Trigonal PbB2ZrS6 from first principles

This crystal was derived from PbB2ZrO6 (R-3) by replacing O by S.

Structure relaxed by r2SCAN in our DFT code. Also run on that structure: the hybrid HSE06 (VASP). Relaxed separately: PBEsol (our DFT code) and the machine-learned potential SevenNet-l3i5.

Computing times, on virtual CPUs of a shared AMD EPYC server
Method | k-points | One run
r2SCAN (our DFT code) | 6×6×6 | 48 s on 1 CPU
PBEsol (our DFT code) | 6×6×6 | 27 s on 1 CPU
TASK (VASP) | 6×6×6 | not given
HSEsol (our DFT code) | 4×4×4 | 38 s on 2 CPUs
HSE06 (VASP) | 4×4×4 | not given
SevenNet-l3i5 | n/a | under 1 s on 1 CPU
One run is the wall time to compute the 10-atom cell from scratch, at fixed geometry with those k-points, plus any analysis of its bands, orbitals and charges, which differs between methods.

Spin-orbit coupling is left out of the properties listed below, though the crystal holds Pb. The formation energy's elemental references include the S8 molecule.

The crystal is trigonal (R-3). Its primitive cell in POSCAR format:
PbB2ZrS6
1.0
3.0908 1.7845 6.7079
-3.0908 1.7845 6.7079
0 -3.5689 6.7079
B S Zr Pb
2 6 1 1
Direct
0.7612 0.7612 0.7612
0.2388 0.2388 0.2388
0.4821 0.7223 0.0657
0.5179 0.2777 0.9343
0.7223 0.0657 0.4821
0.2777 0.9343 0.5179
0.0657 0.4821 0.7223
0.9343 0.5179 0.2777
0.5 0.5 0.5
0 0 0

Zr has 6 S at 2.57 Å; B has 3 S at 1.82 Å; Pb has 6 S at 2.97 Å.

Band gap (eV): r2SCAN gives 1.40, HSE06 gives 1.95, PBEsol gives 0.99
Formation energy (eV/atom): r2SCAN gives −0.860, PBEsol gives −0.700, SevenNet-l3i5 gives −0.700
Volume per atom (Å³): r2SCAN gives 22.20, PBEsol gives 21.56, SevenNet-l3i5 gives 22.66
Bulk modulus (GPa): PBEsol gives 57, SevenNet-l3i5 gives 43
Harmonic-mean electron mass (m_e): r2SCAN gives 0.477, PBEsol gives 0.405
Harmonic-mean hole mass (m_e): r2SCAN gives 0.65, PBEsol gives 0.58
Mean electronic permittivity: r2SCAN gives 7.86
Shear modulus (GPa): PBEsol gives 21, SevenNet-l3i5 gives 17

In r2SCAN the gap is indirect; the valence edge is mainly S p.

At 0 K, r2SCAN finds no imaginary vibration at the zone centre.